Orthorhombic W3Ge2Si4 from first principles

W3Ge2Si4 was built from Ta3Ge2Si4 (C222; itself made from TaSi2 by substitution) by replacing Ta by W.

How was it computed?
Our DFT code relaxed the cell in r2SCAN, with our DFT code's soft PAW datasets, plane waves to 500 eV, Gaussian smearing of 0.1 eV. A copy was also relaxed with the hybrid HSE06 (our DFT code), PBEsol (our DFT code) and the machine-learned potential SevenNet-l3i5.

Computing times, on virtual CPUs of a shared Intel Xeon server
Method | k-points | One run
r2SCAN (our DFT code) | 8×8×5 | 2.2 min on 1 CPU
r2SCAN (VASP) | 8×8×5 | not given
PBEsol (our DFT code) | 8×8×5 | 79 s on 1 CPU
OFR2 (VASP) | 8×8×5 | not given
LAK (VASP) | 8×8×5 | not given
HSE06 (our DFT code) | 8×8×5 | 1.9 min on 6 CPUs
SevenNet-l3i5 | n/a | under 1 s on 1 CPU
One run is the wall time to compute the 9-atom cell from scratch, at fixed geometry with those k-points, plus any analysis of its bands, orbitals and charges, which differs between methods.

Spin-orbit coupling is left out of the properties listed below, though the crystal holds W.

Where are the atoms?
The crystal is orthorhombic (C222). Its primitive cell in POSCAR format:
W3Ge2Si4
1.0
2.3319 -4.0224 0
2.3319 4.0224 0
0 0 6.6695
Si Ge W
4 2 3
Direct
0.3293 0.1684 0.837
0.1684 0.3293 0.163
0.6707 0.8316 0.837
0.8316 0.6707 0.163
0.1643 0.8357 0.5
0.8357 0.1643 0.5
0.5 0.5 0.5
0.5 0 0.1619
0 0.5 0.8381

What does the calculation predict?
Property | r2SCAN | HSE06 | PBEsol | SevenNet-l3i5
Band gap (eV) | 0.02 | 0.27 | 0.00 | n/a
Formation energy (eV/atom) | −0.060 | −0.125 | −0.214 | −0.159
Volume per atom (Å³) | 13.90 | 13.83 | 13.84 | 14.35
Bulk modulus (GPa) | n/a | n/a | 218 | 216
Shear modulus (GPa) | n/a | n/a | 139 | 65
Debye temperature from elasticity (K) | n/a | n/a | 493 | 345
Highest TO phonon at Γ (cm⁻¹) | n/a | n/a | 411 | 380

What is known of its stability?
At 0 K, PBEsol finds no imaginary vibration at the zone centre.